Crystal record: Au2SnSb (Pmc21)

The starting structure is a calculated one from the Alexandria database (agm003613729).

PBEsol: plane-wave DFT (VASP), gave the structure
PET-OMat-S: machine-learned potential, relaxed for itself

Computing times, on virtual CPUs of a shared AMD EPYC server
Method | k-points | One run
PBEsol (VASP) | 9×8×3 | not given
r2SCAN (GPAW) | 9×8×3 | 4.4 min on 8 CPUs
mBEEF (VASP) | 9×8×3 | not given
HSE06 (VASP) | 10×10×4 | not given
PET-OMat-S | n/a | under 1 s on 1 CPU
One run is the wall time to compute the 8-atom cell from scratch, at fixed geometry with those k-points, plus any analysis of its bands, orbitals and charges, which differs between methods. HSE06 (VASP) takes its exact exchange from every second k-point along each axis.

The density of states is a broadened average over interpolated bands, and can be 20% or more from the value at the Fermi level itself.

The crystal is orthorhombic, Pmc21 (No. 26), with a = 3.900 Å, b = 4.125 Å, c = 10.821 Å. Its sites are Sn 2a (0, 0.188, 0.7417); Sb 2b (1/2, 0.312, 0.4555); Au 2a (0, 0.180, 0.0011), 2b (1/2, 0.323, 0.1960).

Method | Formation energy (eV/atom) | Volume per atom (Å³) | Bulk modulus (GPa) | Density of states within 0.4 eV of E_F (states/eV per atom)
PBEsol | −0.114 | 21.76 | n/a | 0.43
PET-OMat-S | −0.118 | 23.05 | 77 | n/a

It has no band gap in PBEsol. It has none in HSE06 either.

At 0 K, PET-OMat-S finds no imaginary vibration in a supercell of 32 atoms.